Relaxed structures: Ir8Ni

Films of Ir8Ni were cut with (100) or (110) faces. Each has the bulk's composition, and bare surfaces. Indices refer to the conventional cell of the ordered crystal (I4/mmm). On the cubic axes of the simpler crystal in which Ni and Ir aren't told apart, (100) is of the type {110} and (110) is of the type {100}. The in-plane lattice was held at the bulk's, and all atoms relaxed.

Ir8Ni (I4/mmm), relaxed in N12 (VASP):
{"group": "I4/mmm", "cell": {"a": 8.071, "c": 3.81}, "sites": [["Ir", "8h", 0.1671, 0.1671, 0.5], ["Ir", "8i", 0, 0.3328, 0], ["Ni", "2a", 0, 0, 0]]}

The (100) surface of Ir8Ni (I4/mmm), 8.1 Å film, relaxed in r2SCAN (VASP):
18
Lattice="8.1056 0 0 0 3.8248 0 0 0 19.7292" pbc="T T F"
Ir 0 0 6.574
Ir 2.768 0 6.659
Ir 5.337 0 6.659
Ir 1.371 1.912 7.764
Ir 6.734 1.912 7.764
Ni 4.053 1.912 7.937
Ir 0 0 9.152
Ir 2.7 0 9.211
Ir 5.405 0 9.211
Ir 1.353 1.912 10.518
Ir 6.753 1.912 10.518
Ir 4.053 1.912 10.578
Ni 0 0 11.792
Ir 2.682 0 11.966
Ir 5.424 0 11.966
Ir 1.285 1.912 13.07
Ir 6.821 1.912 13.07
Ir 4.053 1.912 13.156

The (100) surface of Ir8Ni (I4/mmm), 8.1 Å film, relaxed in PBEsol (VASP):
18
Lattice="8.0659 0 0 0 3.8056 0 0 0 19.7292" pbc="T T F"
Ir 0 0 6.586
Ir 2.755 0 6.672
Ir 5.311 0 6.672
Ir 1.363 1.903 7.774
Ir 6.703 1.903 7.774
Ni 4.033 1.903 7.942
Ir 0 0 9.16
Ir 2.687 0 9.221
Ir 5.379 0 9.221
Ir 1.346 1.903 10.508
Ir 6.72 1.903 10.508
Ir 4.033 1.903 10.569
Ni 0 0 11.787
Ir 2.67 0 11.955
Ir 5.396 0 11.955
Ir 1.278 1.903 13.058
Ir 4.033 1.903 13.143
Ir 6.788 1.903 13.058

The (100) surface of Ir8Ni (I4/mmm), 8.1 Å film, relaxed in N12 (VASP):
18
Lattice="8.0708 0 0 0 3.8096 0 0 0 19.7292" pbc="T T F"
Ir 0 0 6.584
Ir 2.76 0 6.676
Ir 5.31 0 6.676
Ir 1.364 1.905 7.766
Ir 6.707 1.905 7.766
Ni 4.035 1.905 7.942
Ir 0 0 9.154
Ir 2.689 0 9.217
Ir 5.382 0 9.217
Ir 1.347 1.905 10.512
Ir 6.724 1.905 10.512
Ir 4.035 1.905 10.575
Ni 0 0 11.787
Ir 2.672 0 11.963
Ir 5.399 0 11.963
Ir 1.275 1.905 13.053
Ir 4.035 1.905 13.145
Ir 6.796 1.905 13.053

The (100) surface of Ir8Ni (I4/mmm), 8.1 Å film, relaxed in LDA (SIESTA):
18
Lattice="8.0181 0 0 0 3.7833 0 0 0 19.7292" pbc="T T F"
Ir 0 0 6.607
Ir 2.745 0 6.699
Ir 5.273 0 6.699
Ir 1.358 1.892 7.78
Ir 6.66 1.892 7.78
Ni 4.009 1.892 7.961
Ir 0 0 9.166
Ir 2.675 0 9.23
Ir 5.343 0 9.23
Ir 1.334 1.892 10.5
Ir 6.684 1.892 10.5
Ir 4.009 1.892 10.563
Ni 0 0 11.768
Ir 2.651 0 11.949
Ir 5.367 0 11.949
Ir 1.264 1.892 13.031
Ir 6.754 1.892 13.031
Ir 4.009 1.892 13.122

The (110) surface of Ir8Ni (I4/mmm), 11.4 Å film, relaxed in r2SCAN (VASP):
18
Lattice="3.8248 0 0 -1.9124 5.7315 0 0 0 22.5138" pbc="T T F"
Ir 0 0 6.62
Ir 1.912 1.851 6.572
Ir 0 3.881 6.572
Ni 1.912 0 8.444
Ir 0 1.923 8.365
Ir 1.912 3.808 8.365
Ir 0 0 10.299
Ir 1.912 1.918 10.291
Ir 0 3.813 10.291
Ir 1.912 0 12.215
Ir 0 1.918 12.223
Ir 1.912 3.813 12.223
Ni 0 0 14.069
Ir 1.912 1.923 14.148
Ir 0 3.808 14.148
Ir 1.912 0 15.894
Ir 0 1.851 15.942
Ir 1.912 3.881 15.942

The (110) surface of Ir8Ni (I4/mmm), 11.4 Å film, relaxed in PBEsol (VASP):
18
Lattice="3.8056 0 0 -1.9028 5.7035 0 0 0 22.5138" pbc="T T F"
Ir 0 0 6.636
Ir 1.903 1.847 6.59
Ir 0 3.857 6.59
Ni 1.903 0 8.448
Ir 0 1.913 8.381
Ir 1.903 3.791 8.381
Ir 0 0 10.303
Ir 1.903 1.908 10.297
Ir 0 3.796 10.297
Ir 1.903 0 12.211
Ir 0 1.908 12.217
Ir 1.903 3.796 12.217
Ni 0 0 14.066
Ir 1.903 1.913 14.133
Ir 0 3.791 14.133
Ir 1.903 0 15.878
Ir 0 1.847 15.924
Ir 1.903 3.857 15.924

The (110) surface of Ir8Ni (I4/mmm), 11.4 Å film, relaxed in N12 (VASP):
18
Lattice="3.8096 0 0 -1.9048 5.7069 0 0 0 22.5138" pbc="T T F"
Ir 0 0 6.638
Ir 1.905 1.843 6.589
Ir 0 3.864 6.589
Ir 0 1.914 8.378
Ir 1.905 3.793 8.378
Ni 1.905 0 8.453
Ir 0 0 10.304
Ir 1.905 1.911 10.294
Ir 0 3.796 10.294
Ir 1.905 0 12.209
Ir 0 1.911 12.22
Ir 1.905 3.796 12.22
Ni 0 0 14.061
Ir 1.905 1.914 14.136
Ir 0 3.793 14.136
Ir 1.905 0 15.876
Ir 0 1.843 15.925
Ir 1.905 3.864 15.925

The (110) surface of Ir8Ni (I4/mmm), 11.4 Å film, relaxed in LDA (SIESTA):
18
Lattice="3.7833 0 0 -1.8916 5.6696 0 0 0 22.5138" pbc="T T F"
Ir 1.892 1.83 6.626
Ir 0 3.839 6.626
Ir 0 0 6.675
Ir 0 1.901 8.401
Ir 1.892 3.769 8.401
Ni 1.892 0 8.465
Ir 0 0 10.304
Ir 1.892 1.894 10.302
Ir 0 3.775 10.302
Ir 1.892 0 12.21
Ir 0 1.894 12.212
Ir 1.892 3.775 12.212
Ni 0 0 14.049
Ir 1.892 1.901 14.113
Ir 0 3.769 14.113
Ir 1.892 0 15.838
Ir 0 1.83 15.888
Ir 1.892 3.839 15.888
